Tetragonal TaNi7As2 from first principles

The starting structure is a calculated one from the Alexandria database (agm005870794).

r2SCAN: meta-GGA DFT (our DFT code), gave the structure
HSE06: hybrid DFT (our DFT code), at the r2SCAN geometry
PBEsol: plane-wave DFT (our DFT code), relaxed for itself
MACE-MPA-0: machine-learned potential, relaxed for itself

Computing times, on virtual CPUs of a shared AMD EPYC server
Method | k-points | One run
r2SCAN (our DFT code) | 9×9×9 | 98 s on 1 CPU
r2SCAN (VASP) | 9×9×9 | not given
PBEsol (our DFT code) | 9×9×9 | 53 s on 1 CPU
r2SCAN (our DFT code, second run) | 9×9×9 | 38 s on 1 CPU
HSE06 (our DFT code) | 9×9×9 | 63 s on 16 CPUs
MACE-MPA-0 | n/a | under 1 s on 1 CPU
One run is the wall time to compute the 10-atom cell from scratch, at fixed geometry with those k-points, plus any analysis of its bands, orbitals and charges, which differs between methods.

The properties listed below are for a state with no moment on Ni. HSE06 tends to make a metal's bands too wide and its moments too large, so a GGA is often nearer to measurement. The density of states is a broadened average over interpolated bands, and can be 20% or more from the value at the Fermi level itself.

Property | Method and value
Formation energy (eV/atom) | r2SCAN gives −0.237, PBEsol gives −0.267, MACE-MPA-0 gives −0.262
Volume per atom (Å³) | r2SCAN gives 12.80, PBEsol gives 12.64, MACE-MPA-0 gives 13.20
Bulk modulus (GPa) | PBEsol gives 192, MACE-MPA-0 gives 178
Density of states at E_F (states/eV per atom) | r2SCAN gives 0.73, HSE06 gives 0.53, PBEsol gives 0.74
Shear modulus (GPa) | PBEsol gives 57, MACE-MPA-0 gives 58
Debye temperature from elasticity (K) | PBEsol gives 348, MACE-MPA-0 gives 352

It has no band gap in r2SCAN. It has none in HSE06 either.

At 0 K, PBEsol finds no imaginary vibration at the zone centre.

The crystal is tetragonal (I4/mmm). Its primitive cell in fractional coordinates:
a, b, c = 3.668, 3.668, 9.857 Å; α, β, γ = 100.72°, 79.28°, 90°
Ni 0.5 0.5 0
Ni 0.25 0.25 0.5
Ni 0.75 0.75 0.5
Ni 0.0941 0.4059 0.8118
Ni 0.9059 0.5941 0.1882
Ni 0.5941 0.9059 0.8118
Ni 0.4059 0.0941 0.1882
As 0.3257 0.6743 0.3485
As 0.6743 0.3257 0.6515
Ta 0 0 0